Relaxed structures: BaHAt

In BaHAt, a fraction x of the At atoms was replaced by Cl. Every composition used one cell of 12 atoms with 4 of these sites, and the atoms and the lattice relaxed.

BaHAt (P4/nmm), relaxed in r2SCAN+rVV10 (VASP):
{"group": "P4/nmm", "origin": 2, "cell": {"a": 4.768, "c": 7.927}, "sites": [["At", "2c", 0.25, 0.25, 0.3411], ["Ba", "2c", 0.25, 0.25, 0.8365], ["H", "2a", 0.25, 0.75, 0]]}

BaHAt (P4/nmm), relaxed in SCAN+rVV10 (VASP):
{"group": "P4/nmm", "origin": 2, "cell": {"a": 4.769, "c": 7.906}, "sites": [["At", "2c", 0.25, 0.25, 0.342], ["Ba", "2c", 0.25, 0.25, 0.8352], ["H", "2a", 0.25, 0.75, 0]]}

BaHAt (P4/nmm), relaxed in optB88-vdW (CP2K):
{"group": "P4/nmm", "origin": 2, "cell": {"a": 4.78, "c": 8.088}, "sites": [["At", "2c", 0.25, 0.25, 0.3419], ["Ba", "2c", 0.25, 0.25, 0.8376], ["H", "2a", 0.25, 0.75, 0]]}

Ba4H4At3Cl (I4mm), relaxed in PBEsol (our DFT code):
{"group": "I4mm", "cell": {"a": 6.531, "c": 15.782}, "sites": [["At", "2a", 0, 0, 0.5736], ["At", "4b", 0, 0.5, 0.4227], ["Ba", "2a", 0, 0, 0.3223], ["Ba", "2a", 0, 0, 0.8303], ["Ba", "4b", 0, 0.5, 0.1609], ["Cl", "2a", 0, 0, 0.1167], ["H", "8c", 0.2432, 0.2432, 0.7475]]}

Ba4H4At3Cl (I4mm), relaxed in SCAN+rVV10 (VASP):
{"group": "I4mm", "cell": {"a": 6.585, "c": 16.01}, "sites": [["At", "2a", 0, 0, 0.5734], ["At", "4b", 0, 0.5, 0.4243], ["Ba", "2a", 0, 0, 0.3228], ["Ba", "2a", 0, 0, 0.8311], ["Ba", "4b", 0, 0.5, 0.1601], ["Cl", "2a", 0, 0, 0.1136], ["H", "8c", 0.2439, 0.2439, 0.7476]]}

Ba4H4At3Cl (I4mm), relaxed in optB88-vdW (CP2K):
{"group": "I4mm", "cell": {"a": 6.605, "c": 16.305}, "sites": [["At", "2a", 0, 0, 0.5736], ["At", "4b", 0, 0.5, 0.4251], ["Ba", "2a", 0, 0, 0.3225], ["Ba", "2a", 0, 0, 0.8303], ["Ba", "4b", 0, 0.5, 0.1603], ["Cl", "2a", 0, 0, 0.1129], ["H", "8c", 0.2444, 0.2444, 0.7475]]}

Ba2H2AtCl (P4mm), relaxed in r2SCAN (our DFT code):
{"group": "P4mm", "cell": {"a": 4.519, "c": 8.36}, "sites": [["At", "1a", 0, 0, 0.3599], ["Ba", "1a", 0, 0, 0.8029], ["Ba", "1b", 0.5, 0.5, 0.1435], ["Cl", "1b", 0.5, 0.5, 0.7158], ["H", "2c", 0, 0.5, 0.989]]}

Ba2H2AtCl (P4mm), relaxed in PBEsol (our DFT code):
{"group": "P4mm", "cell": {"a": 4.458, "c": 8.136}, "sites": [["At", "1a", 0, 0, 0.357], ["Ba", "1a", 0, 0, 0.8035], ["Ba", "1b", 0.5, 0.5, 0.1433], ["Cl", "1b", 0.5, 0.5, 0.7193], ["H", "2c", 0, 0.5, 0.9885]]}

Ba2H2AtCl (P4mm), relaxed in r2SCAN+rVV10 (VASP):
{"group": "P4mm", "cell": {"a": 4.492, "c": 8.213}, "sites": [["At", "1a", 0, 0, 0.361], ["Ba", "1a", 0, 0, 0.8025], ["Ba", "1b", 0.5, 0.5, 0.1463], ["Cl", "1b", 0.5, 0.5, 0.7112], ["H", "2c", 0, 0.5, 0.9895]]}

Ba2H2AtCl (P4mm), relaxed in SCAN+rVV10 (VASP):
{"group": "P4mm", "cell": {"a": 4.491, "c": 8.221}, "sites": [["At", "1a", 0, 0, 0.3611], ["Ba", "1a", 0, 0, 0.8018], ["Ba", "1b", 0.5, 0.5, 0.1456], ["Cl", "1b", 0.5, 0.5, 0.7127], ["H", "2c", 0, 0.5, 0.9894]]}

Ba2H2AtCl (P4mm), relaxed in optB88-vdW (CP2K):
{"group": "P4mm", "cell": {"a": 4.506, "c": 8.316}, "sites": [["At", "1a", 0, 0, 0.3633], ["Ba", "1a", 0, 0, 0.8026], ["Ba", "1b", 0.5, 0.5, 0.1466], ["Cl", "1b", 0.5, 0.5, 0.7091], ["H", "2c", 0, 0.5, 0.9892]]}

Ba4H4AtCl3 (I4mm), relaxed in PBEsol (our DFT code):
{"group": "I4mm", "cell": {"a": 6.305, "c": 14.655}, "sites": [["At", "2a", 0, 0, 0.9334], ["Ba", "2a", 0, 0, 0.1642], ["Ba", "2a", 0, 0, 0.6397], ["Ba", "4b", 0, 0.5, 0.3416], ["Cl", "2a", 0, 0, 0.4081], ["Cl", "4b", 0, 0.5, 0.0879], ["H", "8c", 0.2414, 0.2414, 0.7489]]}

Ba4H4AtCl3 (I4mm), relaxed in SCAN+rVV10 (VASP):
{"group": "I4mm", "cell": {"a": 6.347, "c": 14.825}, "sites": [["At", "2a", 0, 0, 0.9347], ["Ba", "2a", 0, 0, 0.1641], ["Ba", "2a", 0, 0, 0.6385], ["Ba", "4b", 0, 0.5, 0.342], ["Cl", "2a", 0, 0, 0.4114], ["Cl", "4b", 0, 0.5, 0.0855], ["H", "8c", 0.2427, 0.2427, 0.7491]]}

Ba4H4AtCl3 (I4mm), relaxed in optB88-vdW (CP2K):
{"group": "I4mm", "cell": {"a": 6.372, "c": 15.053}, "sites": [["At", "2a", 0, 0, 0.9356], ["Ba", "2a", 0, 0, 0.163], ["Ba", "2a", 0, 0, 0.6392], ["Ba", "4b", 0, 0.5, 0.3424], ["Cl", "2a", 0, 0, 0.4135], ["Cl", "4b", 0, 0.5, 0.0843], ["H", "8c", 0.2434, 0.2434, 0.7488]]}

BaHCl (P4/nmm), relaxed in r2SCAN (our DFT code):
{"group": "P4/nmm", "origin": 2, "cell": {"a": 4.401, "c": 7.234}, "sites": [["Ba", "2c", 0.25, 0.25, 0.7925], ["Cl", "2c", 0.25, 0.25, 0.346], ["H", "2a", 0.25, 0.75, 0]]}

BaHCl (P4/nmm), relaxed in SCAN+rVV10 (VASP):
{"group": "P4/nmm", "origin": 2, "cell": {"a": 4.373, "c": 7.156}, "sites": [["Ba", "2c", 0.25, 0.25, 0.7919], ["Cl", "2c", 0.25, 0.25, 0.3451], ["H", "2a", 0.25, 0.75, 0]]}

BaHCl (P4/nmm), relaxed in optB88-vdW (CP2K):
{"group": "P4/nmm", "origin": 2, "cell": {"a": 4.392, "c": 7.233}, "sites": [["Ba", "2c", 0.25, 0.25, 0.7922], ["Cl", "2c", 0.25, 0.25, 0.3474], ["H", "2a", 0.25, 0.75, 0]]}
